Computed properties of Na6CuAgO4 (R-3)

This crystal was derived from Na3CuO2 (R-3c) by replacing 50% of the Cu by Ag in an ordered pattern.

Method
We optimised the atoms and lattice with plane-wave PBE in Quantum ESPRESSO, keeping the symmetry. We then ran the hybrid PBE0 (VASP) and PBE+U (VASP; U = 7 eV on Cu d) on the result. For comparison we relaxed it with local-orbital PBEsol+U (SIESTA; U = 4.5 eV on Cu 3d).

Computing times, on virtual CPUs of a shared server
Method | k-points | One run
PBE (Quantum ESPRESSO) | 5×5×5 | 2.2 min on 6 CPUs
PBE+U (VASP) | 5×5×5 | not given
PBEsol+U (SIESTA) | 5×5×5 | not given
mBJ (VASP) | 5×5×5 | not given
PBE0 (VASP) | 3×3×3 | not given
One run is the wall time to compute the 12-atom cell from scratch, at fixed geometry with those k-points, plus any analysis of its bands, orbitals and charges, which differs between methods.

Structure
{"space_group": "R-3 (No. 148, hexagonal axes)", "abc_angstrom": [6.841, 6.841, 14.14], "angles": [90, 90, 120], "sites": [["O", "6c", 0, 0, 0.3714], ["O", "6c", 0, 0, 0.1426], ["Na", "18f", 0.009, 0.2616, 0.2496], ["Ag", "3a", 0, 0, 0], ["Cu", "3b", 0, 0, 0.5]]}

Stability
At 0 K, the machine-learned potential MACE-MPA-0 finds no imaginary vibration at the zone centre.

Properties
Band gap (eV): PBE gives 1.53, PBE0 gives 3.87, PBE+U gives 1.91, PBEsol+U gives 1.91
Formation energy (eV/atom): PBE gives −1.009
Volume per atom (Å³): PBE gives 15.92, PBEsol+U gives 15.17
Harmonic-mean electron mass (m_e): PBE gives 0.774, PBE+U gives 0.678, PBEsol+U gives 0.702

In PBE the gap is indirect; the valence edge is mainly O p and Cu d.